Relaxed structures: BaSrCa2Sb2O

In BaSrCa2Sb2O, every Sb atom was replaced by P, As or Bi. Each began in the structure of BaSrCa2Sb2O, and the atoms and the lattice relaxed within its symmetry.

BaSrCa2Sb2O (I4mm), relaxed in BLYP (VASP):
{"group": "I4mm", "cell": {"a": 4.914, "c": 17.891}, "sites": [["Ba", "2a", 0, 0, 0.0006], ["Ca", "4b", 0, 0.5, 0.327], ["O", "2a", 0, 0, 0.8176], ["Sb", "2a", 0, 0, 0.1985], ["Sb", "2a", 0, 0, 0.456], ["Sr", "2a", 0, 0, 0.6716]]}

BaSrCa2Sb2O (I4mm), relaxed in vdW-DF3-opt2 (Quantum ESPRESSO):
{"group": "I4mm", "cell": {"a": 4.809, "c": 17.28}, "sites": [["Ba", "2a", 0, 0, 0.9993], ["Ca", "4b", 0, 0.5, 0.3272], ["O", "2a", 0, 0, 0.8195], ["Sb", "2a", 0, 0, 0.1987], ["Sb", "2a", 0, 0, 0.4577], ["Sr", "2a", 0, 0, 0.6685]]}

BaSrCa2Sb2O (I4mm), relaxed in MS2 (VASP):
{"group": "I4mm", "cell": {"a": 4.833, "c": 17.404}, "sites": [["Ba", "2a", 0, 0, 0.9987], ["Ca", "4b", 0, 0.5, 0.3275], ["O", "2a", 0, 0, 0.8198], ["Sb", "2a", 0, 0, 0.1985], ["Sb", "2a", 0, 0, 0.4575], ["Sr", "2a", 0, 0, 0.6687]]}

BaSrCa2P2O (I4mm), relaxed in HSE06 (our DFT code):
{"group": "I4mm", "cell": {"a": 4.6, "c": 16.286}, "sites": [["Ba", "2a", 0, 0, 0.0036], ["Ca", "4b", 0, 0.5, 0.3275], ["O", "2a", 0, 0, 0.8201], ["P", "2a", 0, 0, 0.2012], ["P", "2a", 0, 0, 0.4562], ["Sr", "2a", 0, 0, 0.6622]]}

BaSrCa2P2O (I4mm), relaxed in MS2 (VASP):
{"group": "I4mm", "cell": {"a": 4.587, "c": 16.286}, "sites": [["Ba", "2a", 0, 0, 0.0033], ["Ca", "4b", 0, 0.5, 0.3278], ["O", "2a", 0, 0, 0.8206], ["P", "2a", 0, 0, 0.2013], ["P", "2a", 0, 0, 0.4559], ["Sr", "2a", 0, 0, 0.6616]]}

BaSrCa2As2O (I4mm), relaxed in MS2 (VASP):
{"group": "I4mm", "cell": {"a": 4.652, "c": 16.61}, "sites": [["As", "2a", 0, 0, 0.2004], ["As", "2a", 0, 0, 0.4564], ["Ba", "2a", 0, 0, 0.0022], ["Ca", "4b", 0, 0.5, 0.3276], ["O", "2a", 0, 0, 0.8204], ["Sr", "2a", 0, 0, 0.6636]]}

BaSrCa2Bi2O (I4mm), relaxed in HSE06 (our DFT code):
{"group": "I4mm", "cell": {"a": 4.89, "c": 17.741}, "sites": [["Ba", "2a", 0, 0, 0.9992], ["Bi", "2a", 0, 0, 0.1973], ["Bi", "2a", 0, 0, 0.458], ["Ca", "4b", 0, 0.5, 0.3269], ["O", "2a", 0, 0, 0.8178], ["Sr", "2a", 0, 0, 0.6721]]}

BaSrCa2Bi2O (I4mm), relaxed in BLYP (VASP):
{"group": "I4mm", "cell": {"a": 4.977, "c": 18.246}, "sites": [["Ba", "2a", 0, 0, 0.0003], ["Bi", "2a", 0, 0, 0.1973], ["Bi", "2a", 0, 0, 0.4562], ["Ca", "4b", 0, 0.5, 0.3268], ["O", "2a", 0, 0, 0.8164], ["Sr", "2a", 0, 0, 0.6745]]}

BaSrCa2Bi2O (I4mm), relaxed in vdW-DF3-opt2 (Quantum ESPRESSO):
{"group": "I4mm", "cell": {"a": 4.865, "c": 17.519}, "sites": [["Ba", "2a", 0, 0, 0.9984], ["Bi", "2a", 0, 0, 0.1975], ["Bi", "2a", 0, 0, 0.4586], ["Ca", "4b", 0, 0.5, 0.3271], ["O", "2a", 0, 0, 0.8191], ["Sr", "2a", 0, 0, 0.6704]]}

BaSrCa2Bi2O (I4mm), relaxed in MS2 (VASP):
{"group": "I4mm", "cell": {"a": 4.883, "c": 17.667}, "sites": [["Ba", "2a", 0, 0, 0.9985], ["Bi", "2a", 0, 0, 0.1972], ["Bi", "2a", 0, 0, 0.4585], ["Ca", "4b", 0, 0.5, 0.3272], ["O", "2a", 0, 0, 0.8189], ["Sr", "2a", 0, 0, 0.6708]]}

BaSrCa2As2O (I4mm), held on the lattice of BaSrCa2Sb2O, relaxed in HSE06 (our DFT code):
{"group": "I4mm", "cell": {"a": 4.837, "c": 17.48}, "sites": [["As", "2a", 0, 0, 0.2015], ["As", "2a", 0, 0, 0.4513], ["Ba", "2a", 0, 0, 0.0012], ["Ca", "4b", 0, 0.5, 0.3272], ["O", "2a", 0, 0, 0.8177], ["Sr", "2a", 0, 0, 0.6721]]}

BaSrCa2As2O (I4mm), held on the lattice of BaSrCa2Sb2O, relaxed in PBEsol (our DFT code):
{"group": "I4mm", "cell": {"a": 4.788, "c": 17.24}, "sites": [["As", "2a", 0, 0, 0.2017], ["As", "2a", 0, 0, 0.4518], ["Ba", "2a", 0, 0, 0.0008], ["Ca", "4b", 0, 0.5, 0.3273], ["O", "2a", 0, 0, 0.8183], ["Sr", "2a", 0, 0, 0.671]]}

BaSrCa2As2O (I4mm), held on the lattice of BaSrCa2Sb2O, relaxed in r2SCAN (our DFT code):
{"group": "I4mm", "cell": {"a": 4.842, "c": 17.463}, "sites": [["As", "2a", 0, 0, 0.202], ["As", "2a", 0, 0, 0.4509], ["Ba", "2a", 0, 0, 0.0006], ["Ca", "4b", 0, 0.5, 0.3273], ["O", "2a", 0, 0, 0.8183], ["Sr", "2a", 0, 0, 0.6719]]}

BaSrCa2As2O (I4mm), held on the lattice of BaSrCa2Sb2O, relaxed in MS2 (VASP):
{"group": "I4mm", "cell": {"a": 4.833, "c": 17.402}, "sites": [["As", "2a", 0, 0, 0.2019], ["As", "2a", 0, 0, 0.4511], ["Ba", "2a", 0, 0, 0.9999], ["Ca", "4b", 0, 0.5, 0.3276], ["O", "2a", 0, 0, 0.8191], ["Sr", "2a", 0, 0, 0.671]]}
